Relaxed structures: Mg3Cd2HgTe6

In Mg3Cd2HgTe6, a fraction x of the Mg atoms was replaced by Zn. Every composition used one cell of 12 atoms with 3 of these sites, and the atoms and the lattice relaxed.

Mg2ZnCd2HgTe6 (Cm), relaxed in PBEsol (VASP):
{"group": "Cm", "cell": {"a": 16.802, "b": 4.524, "c": 10.797, "beta": 105.64}, "sites": [["Cd", "2a", 0.054, 0, 0.6156], ["Cd", "2a", 0.2791, 0.5, 0.5618], ["Hg", "2a", 0.3898, 0, 0.2719], ["Mg", "2a", 0.1093, 0, 0.22], ["Mg", "2a", 0.2245, 0.5, 0.9428], ["Te", "2a", 0.0125, 0.5, 0.1395], ["Te", "2a", 0.0657, 0.5, 0.773], ["Te", "2a", 0.1785, 0, 0.4865], ["Te", "2a", 0.2333, 0, 0.0932], ["Te", "2a", 0.3564, 0.5, 0.8282], ["Te", "2a", 0.402, 0.5, 0.4296], ["Zn", "2a", 0.4448, 0, 0.8881]]}

Mg2ZnCd2HgTe6 (Cm), relaxed in r2SCAN (VASP):
{"group": "Cm", "cell": {"a": 16.915, "b": 4.557, "c": 10.884, "beta": 105.67}, "sites": [["Cd", "2a", 0.0539, 0, 0.6155], ["Cd", "2a", 0.2787, 0.5, 0.5621], ["Hg", "2a", 0.3901, 0, 0.2714], ["Mg", "2a", 0.1098, 0, 0.2188], ["Mg", "2a", 0.2243, 0.5, 0.9434], ["Te", "2a", 0.0138, 0.5, 0.1405], ["Te", "2a", 0.0661, 0.5, 0.7739], ["Te", "2a", 0.1778, 0, 0.4843], ["Te", "2a", 0.233, 0, 0.0921], ["Te", "2a", 0.3557, 0.5, 0.8293], ["Te", "2a", 0.4016, 0.5, 0.4294], ["Zn", "2a", 0.4451, 0, 0.8894]]}

MgZn2Cd2HgTe6 (Cm), relaxed in PBEsol (VASP):
{"group": "Cm", "cell": {"a": 16.687, "b": 4.475, "c": 10.684, "beta": 105.96}, "sites": [["Cd", "2a", 0.0541, 0, 0.6119], ["Cd", "2a", 0.2768, 0.5, 0.5594], ["Hg", "2a", 0.3918, 0, 0.2689], ["Mg", "2a", 0.2236, 0.5, 0.9466], ["Te", "2a", 0.0204, 0.5, 0.1467], ["Te", "2a", 0.0658, 0.5, 0.7721], ["Te", "2a", 0.1749, 0, 0.4746], ["Te", "2a", 0.2294, 0, 0.0997], ["Te", "2a", 0.3558, 0.5, 0.8307], ["Te", "2a", 0.4006, 0.5, 0.4283], ["Zn", "2a", 0.1098, 0, 0.2187], ["Zn", "2a", 0.447, 0, 0.8923]]}

MgZn2Cd2HgTe6 (Cm), relaxed in r2SCAN (VASP):
{"group": "Cm", "cell": {"a": 16.813, "b": 4.509, "c": 10.777, "beta": 105.9}, "sites": [["Cd", "2a", 0.0544, 0, 0.6123], ["Cd", "2a", 0.2766, 0.5, 0.5595], ["Hg", "2a", 0.3921, 0, 0.2691], ["Mg", "2a", 0.2235, 0.5, 0.9478], ["Te", "2a", 0.0202, 0.5, 0.1458], ["Te", "2a", 0.0667, 0.5, 0.7734], ["Te", "2a", 0.1746, 0, 0.4734], ["Te", "2a", 0.2296, 0, 0.099], ["Te", "2a", 0.3549, 0.5, 0.8314], ["Te", "2a", 0.4008, 0.5, 0.429], ["Zn", "2a", 0.1096, 0, 0.2177], ["Zn", "2a", 0.4468, 0, 0.8915]]}

Zn3Cd2HgTe6 (Cm), relaxed in PBEsol (VASP):
{"group": "Cm", "cell": {"a": 16.452, "b": 4.425, "c": 10.627, "beta": 105.7}, "sites": [["Cd", "2a", 0.0565, 0, 0.6149], ["Cd", "2a", 0.2764, 0.5, 0.5635], ["Hg", "2a", 0.3904, 0, 0.2682], ["Te", "2a", 0.0214, 0.5, 0.1465], ["Te", "2a", 0.0698, 0.5, 0.7795], ["Te", "2a", 0.1748, 0, 0.4704], ["Te", "2a", 0.2309, 0, 0.0867], ["Te", "2a", 0.3497, 0.5, 0.8358], ["Te", "2a", 0.4011, 0.5, 0.4311], ["Zn", "2a", 0.1124, 0, 0.2131], ["Zn", "2a", 0.2218, 0.5, 0.9462], ["Zn", "2a", 0.4446, 0, 0.8942]]}

Zn3Cd2HgTe6 (Cm), relaxed in r2SCAN (VASP):
{"group": "Cm", "cell": {"a": 16.603, "b": 4.461, "c": 10.722, "beta": 105.69}, "sites": [["Cd", "2a", 0.0561, 0, 0.6148], ["Cd", "2a", 0.2761, 0.5, 0.5632], ["Hg", "2a", 0.3903, 0, 0.2678], ["Te", "2a", 0.0216, 0.5, 0.1468], ["Te", "2a", 0.0699, 0.5, 0.78], ["Te", "2a", 0.1744, 0, 0.4699], ["Te", "2a", 0.2308, 0, 0.0863], ["Te", "2a", 0.3499, 0.5, 0.8359], ["Te", "2a", 0.4009, 0.5, 0.4309], ["Zn", "2a", 0.1127, 0, 0.2127], ["Zn", "2a", 0.222, 0.5, 0.9459], ["Zn", "2a", 0.4452, 0, 0.8956]]}
